Relaxed structures: TiW3

Films of TiW3 with (110) faces were cut to different thicknesses. Each has the bulk's composition, and bare surfaces. The in-plane lattice was held at the bulk's, and all atoms relaxed.

The (110) surface of TiW3 (Fm-3m), 4.4 Å film, relaxed in r2SCAN:
8
Lattice="4.4687 0 0 0 6.3197 0 0 0 15.2209" pbc="T T F"
Ti 2.234 3.16 6.405
W 0 1.483 6.577
W 0 4.837 6.577
W 2.234 0 6.708
W 0 3.16 8.513
W 2.234 1.677 8.644
W 2.234 4.643 8.644
Ti 0 0 8.816

The (110) surface of TiW3 (Fm-3m), 4.4 Å film, relaxed in PBEsol:
8
Lattice="4.4435 0 0 0 6.284 0 0 0 15.2209" pbc="T T F"
Ti 2.222 3.142 6.421
W 0 1.473 6.585
W 0 4.811 6.585
W 2.222 0 6.702
W 0 3.142 8.519
W 2.222 1.669 8.635
W 2.222 4.615 8.635
Ti 0 0 8.799

The (110) surface of TiW3 (Fm-3m), 6.7 Å film, relaxed in r2SCAN:
12
Lattice="4.4687 0 0 0 6.3197 0 0 0 17.4418" pbc="T T F"
Ti 2.234 3.16 6.431
W 0 1.556 6.537
W 0 4.763 6.537
W 2.234 0 6.61
Ti 0 0 8.721
W 2.234 1.594 8.721
W 0 3.16 8.721
W 2.234 4.725 8.721
W 2.234 0 10.832
W 0 1.556 10.905
W 0 4.763 10.905
Ti 2.234 3.16 11.011

The (110) surface of TiW3 (Fm-3m), 6.7 Å film, relaxed in PBEsol:
12
Lattice="4.4435 0 0 0 6.284 0 0 0 17.4418" pbc="T T F"
Ti 2.222 3.142 6.445
W 2.222 0 6.613
W 0 1.546 6.551
W 0 4.738 6.551
Ti 0 0 8.721
W 2.222 1.586 8.721
W 0 3.142 8.721
W 2.222 4.698 8.721
W 2.222 0 10.829
W 0 1.546 10.891
W 0 4.738 10.891
Ti 2.222 3.142 10.996

The (110) surface of TiW3 (Fm-3m), 8.9 Å film, relaxed in r2SCAN:
16
Lattice="4.4687 0 0 0 6.3197 0 0 0 19.6628" pbc="T T F"
Ti 2.234 3.16 6.437
W 0 1.55 6.534
W 0 4.77 6.534
W 2.234 0 6.624
Ti 0 0 8.734
W 2.234 1.587 8.71
W 0 3.16 8.681
W 2.234 4.733 8.71
Ti 2.234 3.16 10.928
W 2.234 0 10.981
W 0 1.573 10.953
W 0 4.747 10.953
W 0 3.16 13.039
W 2.234 1.61 13.129
W 2.234 4.709 13.129
Ti 0 0 13.226

The (110) surface of TiW3 (Fm-3m), 8.9 Å film, relaxed in PBEsol:
16
Lattice="4.4435 0 0 0 6.284 0 0 0 19.6628" pbc="T T F"
Ti 2.222 3.142 6.457
W 2.222 0 6.631
W 0 1.542 6.558
W 0 4.742 6.558
Ti 0 0 8.737
W 2.222 1.578 8.716
W 0 3.142 8.691
W 2.222 4.706 8.716
W 0 1.564 10.947
Ti 2.222 3.142 10.926
W 0 4.72 10.947
W 2.222 0 10.972
W 0 3.142 13.032
W 2.222 1.6 13.105
W 2.222 4.684 13.105
Ti 0 0 13.206

The (110) surface of TiW3 (Fm-3m), 11.1 Å film, relaxed in r2SCAN:
20
Lattice="4.4687 0 0 0 6.3197 0 0 0 21.8837" pbc="T T F"
Ti 2.234 3.16 6.435
W 0 1.557 6.527
W 0 4.763 6.527
W 2.234 0 6.61
Ti 0 0 8.72
W 2.234 1.586 8.701
W 0 3.16 8.697
W 2.234 4.734 8.701
W 2.234 0 10.942
W 0 1.585 10.942
Ti 2.234 3.16 10.942
W 0 4.735 10.942
Ti 0 0 13.164
W 2.234 1.586 13.182
W 0 3.16 13.187
W 2.234 4.734 13.182
W 2.234 0 15.274
W 0 1.557 15.357
Ti 2.234 3.16 15.449
W 0 4.763 15.357

The (110) surface of TiW3 (Fm-3m), 11.1 Å film, relaxed in PBEsol:
20
Lattice="4.4435 0 0 0 6.284 0 0 0 21.8837" pbc="T T F"
Ti 2.222 3.142 6.462
W 2.222 0 6.625
W 0 1.548 6.557
W 0 4.736 6.557
Ti 0 0 8.728
W 2.222 1.578 8.713
W 0 3.142 8.71
W 2.222 4.706 8.713
W 2.222 0 10.942
W 0 1.574 10.942
Ti 2.222 3.142 10.942
W 0 4.71 10.942
Ti 0 0 13.155
W 2.222 1.578 13.17
W 0 3.142 13.174
W 2.222 4.706 13.17
W 2.222 0 15.258
W 0 1.548 15.327
W 0 4.736 15.327
Ti 2.222 3.142 15.422
